Relaxed structures: Cu2InGaO4

In Cu2InGaO4, every Cu atom was replaced by Ag or Au. Each began in the structure of Cu2InGaO4, and the atoms and the lattice relaxed within its symmetry.

Cu2InGaO4 (P-6m2), relaxed in r2SCAN+D3(BJ):
{"group": "P-6m2", "cell": {"a": 3.118, "c": 23.07}, "sites": [["Cu", "1e", "2/3", "1/3", 0], ["Cu", "1f", "2/3", "1/3", 0.5], ["Cu", "2h", "1/3", "2/3", 0.2416], ["Ga", "2g", 0, 0, 0.1208], ["In", "2g", 0, 0, 0.3708], ["O", "2h", "1/3", "2/3", 0.162], ["O", "2h", "1/3", "2/3", 0.3211], ["O", "2i", "2/3", "1/3", 0.0796], ["O", "2i", "2/3", "1/3", 0.4206]]}

Ag2InGaO4 (P-6m2), relaxed in r2SCAN:
{"group": "P-6m2", "cell": {"a": 3.128, "c": 25.161}, "sites": [["Ag", "1e", "2/3", "1/3", 0], ["Ag", "1f", "2/3", "1/3", 0.5], ["Ag", "2h", "1/3", "2/3", 0.2425], ["Ga", "2g", 0, 0, 0.1213], ["In", "2g", 0, 0, 0.3713], ["O", "2h", "1/3", "2/3", 0.1592], ["O", "2h", "1/3", "2/3", 0.3255], ["O", "2i", "2/3", "1/3", 0.0833], ["O", "2i", "2/3", "1/3", 0.417]]}

Ag2InGaO4 (P-6m2), relaxed in PBEsol:
{"group": "P-6m2", "cell": {"a": 3.128, "c": 25.003}, "sites": [["Ag", "1e", "2/3", "1/3", 0], ["Ag", "1f", "2/3", "1/3", 0.5], ["Ag", "2h", "1/3", "2/3", 0.2424], ["Ga", "2g", 0, 0, 0.1212], ["In", "2g", 0, 0, 0.3712], ["O", "2h", "1/3", "2/3", 0.1594], ["O", "2h", "1/3", "2/3", 0.325], ["O", "2i", "2/3", "1/3", 0.083], ["O", "2i", "2/3", "1/3", 0.4174]]}

Ag2InGaO4 (P-6m2), relaxed in r2SCAN+D3(BJ):
{"group": "P-6m2", "cell": {"a": 3.114, "c": 25.115}, "sites": [["Ag", "1e", "2/3", "1/3", 0], ["Ag", "1f", "2/3", "1/3", 0.5], ["Ag", "2h", "1/3", "2/3", 0.2424], ["Ga", "2g", 0, 0, 0.1212], ["In", "2g", 0, 0, 0.3712], ["O", "2h", "1/3", "2/3", 0.1592], ["O", "2h", "1/3", "2/3", 0.3253], ["O", "2i", "2/3", "1/3", 0.0832], ["O", "2i", "2/3", "1/3", 0.4171]]}

Au2InGaO4 (P-6m2), relaxed in PBEsol:
{"group": "P-6m2", "cell": {"a": 3.144, "c": 24.754}, "sites": [["Au", "1e", "2/3", "1/3", 0], ["Au", "1f", "2/3", "1/3", 0.5], ["Au", "2h", "1/3", "2/3", 0.2423], ["Ga", "2g", 0, 0, 0.1212], ["In", "2g", 0, 0, 0.3712], ["O", "2h", "1/3", "2/3", 0.1592], ["O", "2h", "1/3", "2/3", 0.3251], ["O", "2i", "2/3", "1/3", 0.0831], ["O", "2i", "2/3", "1/3", 0.4171]]}

Au2InGaO4 (P-6m2), relaxed in r2SCAN+D3(BJ):
{"group": "P-6m2", "cell": {"a": 3.137, "c": 24.781}, "sites": [["Au", "1e", "2/3", "1/3", 0], ["Au", "1f", "2/3", "1/3", 0.5], ["Au", "2h", "1/3", "2/3", 0.2424], ["Ga", "2g", 0, 0, 0.1212], ["In", "2g", 0, 0, 0.3712], ["O", "2h", "1/3", "2/3", 0.159], ["O", "2h", "1/3", "2/3", 0.3256], ["O", "2i", "2/3", "1/3", 0.0834], ["O", "2i", "2/3", "1/3", 0.4168]]}
